Relaxed structures: Sr2NbTiO6

Hydrostatic pressure was applied to Sr2NbTiO6. The atoms and the lattice relaxed at each pressure.

Sr2NbTiO6 (P4/mmm), at 2 GPa, relaxed in PBEsol (VASP):
{"group": "P4/mmm", "cell": {"a": 3.95, "c": 7.888}, "sites": [["Nb", "1d", 0.5, 0.5, 0.5], ["O", "2e", 0, 0.5, 0.5], ["O", "2f", 0, 0.5, 0], ["O", "2h", 0.5, 0.5, 0.2482], ["Sr", "2g", 0, 0, 0.2348], ["Ti", "1c", 0.5, 0.5, 0]]}

Sr2NbTiO6 (P4/mmm), at 6 GPa, relaxed in PBEsol (VASP):
{"group": "P4/mmm", "cell": {"a": 3.924, "c": 7.834}, "sites": [["Nb", "1d", 0.5, 0.5, 0.5], ["O", "2e", 0, 0.5, 0.5], ["O", "2f", 0, 0.5, 0], ["O", "2h", 0.5, 0.5, 0.2479], ["Sr", "2g", 0, 0, 0.2352], ["Ti", "1c", 0.5, 0.5, 0]]}
